Crystal record: CsLiTa2S6 (Cm)

CsLiTa2S6 was derived from KLiTa2S6 (Cm; itself made from KNbO3 by substitution) by replacing K by Cs.

Method
PBEsol: plane-wave DFT (VASP), gave the structure
HSE06: hybrid DFT (VASP), at the PBEsol geometry
PET-OMAD-S: machine-learned potential, relaxed for itself
rSCAN: meta-GGA DFT (VASP), at the PBEsol geometry

Computing times, on virtual CPUs of a shared server
Method | k-points | One run
PBEsol (VASP) | 6×6×3 | 4.2 min on 1 CPU
rSCAN (VASP) | 6×6×3 | 4.8 min on 2 CPUs
HSE06 (VASP) | 3×3×2 | 3.4 min on 4 CPUs
PET-OMAD-S | n/a | under 1 s on 1 CPU
One run is the wall time to compute the 10-atom cell from scratch, at fixed geometry with those k-points, plus any analysis of its bands, orbitals and charges, which differs between methods.

A machine-learned potential finds that this structure, once disturbed, distorts and gains at least 100 meV per atom. The HSE06 k-mesh misses a band edge, which was reached by a step of 0.43 eV along the PBEsol bands. The formation energy's elemental references include the S8 molecule.

Structure
The crystal is monoclinic (Cm). Its primitive cell in extended XYZ format, in Å:
10
Lattice="3.5826 -3.4471 0.01 3.5826 3.4471 0.01 -0.0131 0 9.3859" pbc="T T T"
Li 0.631 0 9.148
S 5.074 1.759 7.299
S 5.074 -1.759 7.299
S 3.194 0 4.852
S 5.08 1.75 2.394
S 5.08 -1.75 2.394
S 3.018 0 0.142
Cs 6.917 0 4.824
Ta 3.655 0 7.224
Ta 3.676 0 2.466

Li has 3 S at 2.40 to 2.65 Å.

Stability
At 0 K, PET-OMAD-S finds it unstable, with imaginary vibration at the zone centre (down to 97i cm⁻¹).

Properties
Property | Method and value
Band gap (eV) | PBEsol gives 0.10, HSE06 gives 0.73, rSCAN gives 0.32
Formation energy (eV/atom) | PBEsol gives −0.929, PET-OMAD-S gives −0.963
Volume per atom (Å³) | PBEsol gives 23.18, PET-OMAD-S gives 23.01
Harmonic-mean electron mass (m_e) | rSCAN gives 0.315
Harmonic-mean hole mass (m_e) | rSCAN gives 0.62